Relaxed structures: SrGeO2

In SrGeO2, a fraction x of the Ge atoms was replaced by Pb. Every composition used one cell of 8 atoms with 2 of these sites, and the atoms and the lattice relaxed.

Sr2PbGeO4 (Pmm2), relaxed in PBEsol:
{"group": "Pmm2", "cell": {"a": 3.719, "b": 6.023, "c": 7.138}, "sites": [["Ge", "1d", 0.5, 0.5, 0.3496], ["O", "2g", 0, 0.2411, 0.8273], ["O", "2h", 0.5, 0.2701, 0.193], ["Pb", "1a", 0, 0, 0.6168], ["Sr", "1a", 0, 0, 0.111], ["Sr", "1d", 0.5, 0.5, 0.8819]]}
